Relaxed structures: LuGa3O6

In LuGa3O6, a fraction x of the Ga atoms was replaced by Al. Every composition used one cell of 10 atoms with 3 of these sites, and the atoms and the lattice relaxed.

LuAlGa2O6 (Cm), relaxed in PBE (VASP):
{"group": "Cm", "cell": {"a": 12.603, "b": 3.161, "c": 5.999, "beta": 103.03}, "sites": [["Al", "2a", 0.153, 0.5, 0.3088], ["Ga", "2a", 0.1016, 0, 0.8044], ["Ga", "2a", 0.4133, 0.5, 0.2073], ["Lu", "2a", 0.3454, 0, 0.6773], ["O", "2a", 0.0197, 0.5, 0.7562], ["O", "2a", 0.1536, 0, 0.1221], ["O", "2a", 0.1652, 0, 0.5453], ["O", "2a", 0.3162, 0.5, 0.4072], ["O", "2a", 0.335, 0.5, 0.9084], ["O", "2a", 0.4969, 0, 0.2632]]}
